Relaxed structures: HgZn2S2Se

In HgZn2S2Se, one Hg atom in 6 (next to 1 S and 3 Se) was replaced by Ga or Au. All runs used one cell of 36 atoms, in which the atoms and the lattice relaxed.

HgZn2S2Se (P3m1), relaxed in PBE (VASP):
{"group": "P3m1", "cell": {"a": 4.002, "c": 20.241}, "sites": [["Hg", "1a", 0, 0, 0.8573], ["Hg", "1c", "2/3", "1/3", 0.6629], ["S", "1a", 0, 0, 0.2881], ["S", "1a", 0, 0, 0.983], ["S", "1c", "2/3", "1/3", 0.1354], ["S", "1c", "2/3", "1/3", 0.441], ["Se", "1a", 0, 0, 0.5988], ["Se", "1c", "2/3", "1/3", 0.7929], ["Zn", "1a", 0, 0, 0.1715], ["Zn", "1a", 0, 0, 0.476], ["Zn", "1c", "2/3", "1/3", 0.0188], ["Zn", "1c", "2/3", "1/3", 0.3242]]}

HgZn2S2Se (P3m1), relaxed in r2SCAN (VASP):
{"group": "P3m1", "cell": {"a": 3.955, "c": 20.006}, "sites": [["Hg", "1a", 0, 0, 0.8573], ["Hg", "1b", "1/3", "2/3", 0.6629], ["S", "1a", 0, 0, 0.288], ["S", "1a", 0, 0, 0.9829], ["S", "1b", "1/3", "2/3", 0.135], ["S", "1b", "1/3", "2/3", 0.4413], ["Se", "1a", 0, 0, 0.5987], ["Se", "1b", "1/3", "2/3", 0.7928], ["Zn", "1a", 0, 0, 0.1712], ["Zn", "1a", 0, 0, 0.4769], ["Zn", "1b", "1/3", "2/3", 0.0183], ["Zn", "1b", "1/3", "2/3", 0.3248]]}

Ga substituting for Hg (next to 1 S and 3 Se) in HgZn2S2Se (P3m1), 1 in 6, spin-polarized, relaxed in PBE (VASP):
{"group": "P31m", "cell": {"a": 6.914, "c": 20.237}, "sites": [["Ga", "1a", 0, 0, 0.8519], ["Hg", "2b", "1/3", "2/3", 0.8586], ["Hg", "3c", 0, 0.6693, 0.6629], ["S", "1a", 0, 0, 0.2881], ["S", "1a", 0, 0, 0.9769], ["S", "2b", "1/3", "2/3", 0.2875], ["S", "2b", "1/3", "2/3", 0.9841], ["S", "3c", 0, 0.6659, 0.4408], ["S", "3c", 0, 0.6678, 0.1348], ["Se", "1a", 0, 0, 0.5974], ["Se", "2b", "1/3", "2/3", 0.5997], ["Se", "3c", 0, 0.6839, 0.7966], ["Zn", "1a", 0, 0, 0.1717], ["Zn", "1a", 0, 0, 0.4753], ["Zn", "2b", "1/3", "2/3", 0.1711], ["Zn", "2b", "1/3", "2/3", 0.4768], ["Zn", "3c", 0, 0.6662, 0.3242], ["Zn", "3c", 0, 0.6695, 0.0184]]}

Au substituting for Hg (next to 1 S and 3 Se) in HgZn2S2Se (P3m1), 1 in 6, spin-polarized, relaxed in PBE (VASP):
{"group": "P31m", "cell": {"a": 6.872, "c": 20.266}, "sites": [["Au", "1a", 0, 0, 0.8739], ["Hg", "2b", "1/3", "2/3", 0.8506], ["Hg", "3c", 0, 0.6685, 0.6657], ["S", "1a", 0, 0, 0.2872], ["S", "1a", 0, 0, 0.9884], ["S", "2b", "1/3", "2/3", 0.2878], ["S", "2b", "1/3", "2/3", 0.9788], ["S", "3c", 0, 0.6647, 0.1346], ["S", "3c", 0, 0.6662, 0.4406], ["Se", "1a", 0, 0, 0.5974], ["Se", "2b", "1/3", "2/3", 0.5997], ["Se", "3c", 0, 0.6961, 0.794], ["Zn", "1a", 0, 0, 0.17], ["Zn", "1a", 0, 0, 0.4755], ["Zn", "2b", "1/3", "2/3", 0.1712], ["Zn", "2b", "1/3", "2/3", 0.4766], ["Zn", "3c", 0, 0.6614, 0.0174], ["Zn", "3c", 0, 0.6667, 0.3238]]}

Au substituting for Hg (next to 1 S and 3 Se) in HgZn2S2Se (P3m1), 1 in 6, spin-polarized, relaxed in r2SCAN (VASP):
{"group": "P31m", "cell": {"a": 6.784, "c": 20.097}, "sites": [["Au", "1a", 0, 0, 0.8735], ["Hg", "2b", "1/3", "2/3", 0.8517], ["Hg", "3c", 0, 0.6693, 0.666], ["S", "1a", 0, 0, 0.2875], ["S", "1a", 0, 0, 0.9881], ["S", "2b", "1/3", "2/3", 0.2875], ["S", "2b", "1/3", "2/3", 0.9788], ["S", "3c", 0, 0.665, 0.1343], ["S", "3c", 0, 0.6655, 0.4406], ["Se", "1a", 0, 0, 0.5964], ["Se", "2b", "1/3", "2/3", 0.5994], ["Se", "3c", 0, 0.6938, 0.7935], ["Zn", "1a", 0, 0, 0.1708], ["Zn", "1a", 0, 0, 0.4745], ["Zn", "2b", "1/3", "2/3", 0.1709], ["Zn", "2b", "1/3", "2/3", 0.4774], ["Zn", "3c", 0, 0.6624, 0.0173], ["Zn", "3c", 0, 0.6659, 0.3242]]}
